Crystal record: Sn2TiTe6 (C2/m)

This crystal was modelled from Zr2TiTe6 (C2/m) by replacing Zr by Sn.

Method
The geometry is from rev-vdW-DF2 (VASP, 450 eV cutoff) under symmetry constraints. Single-point runs followed with the hybrid HSE06+D3(BJ) (VASP) and r2SCAN+D3(BJ) (GPAW).

Computing times, on virtual CPUs of a shared Intel Xeon server
Method | k-points | One run
rev-vdW-DF2 (VASP) | 8×8×4 | not given
r2SCAN+D3(BJ) (GPAW) | 8×8×4 | 14 min on 8 CPUs
TM (VASP) | 8×8×4 | not given
HSE06+D3(BJ) (VASP) | 8×8×4 | not given
One run is the wall time to compute the 9-atom cell from scratch, at fixed geometry with those k-points, plus any analysis of its bands, orbitals and charges, which differs between methods. HSE06+D3(BJ) (VASP) takes its exact exchange from every second k-point along each axis.

HSE06+D3(BJ) tends to make a metal's bands too wide and its moments too large, so a GGA is often nearer to measurement. The density of states is a broadened average over interpolated bands, and can be 20% or more from the value at the Fermi level itself.

Properties
Property | Method and value
Formation energy (eV/atom) | rev-vdW-DF2 gives −0.288
Volume per atom (Å³) | rev-vdW-DF2 gives 30.29
Density of states at E_F (states/eV per atom) | rev-vdW-DF2 gives 0.63, HSE06+D3(BJ) gives 0.44, r2SCAN+D3(BJ) gives 0.57

It has no band gap in rev-vdW-DF2, and the states at the Fermi level are mainly Te p. It has none in HSE06+D3(BJ) either.

Structure
The crystal is monoclinic (C2/m). Its primitive cell in POSCAR format:
Sn2TiTe6
1.0
0 -3.9953 0
-7.2383 1.9977 -0.7681
2.1012 0 -9.202
Ti Sn Te
1 2 6
Direct
0 0 0
0.6686 0.3372 0.3325
0.3314 0.6628 0.6675
0.9902 0.9804 0.7065
0.0098 0.0196 0.2935
0.678 0.356 0.6542
0.322 0.644 0.3458
0.6354 0.2708 0.0061
0.3646 0.7292 0.9939